Relaxed structures: SnMoO4

Biaxial strain was applied to SnMoO4 in the (001) plane. Positive strain is tensile. Indices refer to the conventional cell of the ordered crystal (Cmmm). On the tetragonal axes of the simpler crystal in which Mo and Sn aren't told apart, (001) is of the type {001}. The atoms and the rest of the lattice relaxed, so that the only stress is the imposed one.

SnMoO4 (Cmmm), spin-polarized, relaxed in PBE (VASP):
{"group": "Cmmm", "cell": {"a": 6.737, "b": 6.756, "c": 3.223}, "sites": [["Mo", "2c", 0, 0.5, 0.5], ["O", "4g", 0.1867, 0.5, 0], ["O", "4j", 0, 0.1988, 0.5], ["Sn", "2a", 0, 0, 0]]}

SnMoO4 (Cmmm), +0.5% biaxial strain in the (001) plane, spin-polarized, relaxed in PBE (VASP):
{"group": "Cmmm", "cell": {"a": 6.771, "b": 6.79, "c": 3.212}, "sites": [["Mo", "2c", 0, 0.5, 0.5], ["O", "4g", 0.1866, 0.5, 0], ["O", "4j", 0, 0.199, 0.5], ["Sn", "2a", 0, 0, 0]]}

SnMoO4 (Cmmm), +1% biaxial strain in the (001) plane, spin-polarized, relaxed in PBE (VASP):
{"group": "Cmmm", "cell": {"a": 6.804, "b": 6.824, "c": 3.201}, "sites": [["Mo", "2c", 0, 0.5, 0.5], ["O", "4g", 0.1866, 0.5, 0], ["O", "4j", 0, 0.1991, 0.5], ["Sn", "2a", 0, 0, 0]]}

SnMoO4 (Cmmm), +1.5% biaxial strain in the (001) plane, spin-polarized, relaxed in PBE (VASP):
{"group": "Cmmm", "cell": {"a": 6.838, "b": 6.858, "c": 3.191}, "sites": [["Mo", "2c", 0, 0.5, 0.5], ["O", "4g", 0.1864, 0.5, 0], ["O", "4j", 0, 0.1992, 0.5], ["Sn", "2a", 0, 0, 0]]}

SnMoO4 (Cmmm), +1.5% biaxial strain in the (001) plane, other dimensions held, spin-polarized, relaxed in PBE (VASP):
{"group": "Cmmm", "cell": {"a": 6.838, "b": 6.858, "c": 3.223}, "sites": [["Mo", "2c", 0, 0.5, 0.5], ["O", "4g", 0.1855, 0.5, 0], ["O", "4j", 0, 0.1989, 0.5], ["Sn", "2a", 0, 0, 0]]}
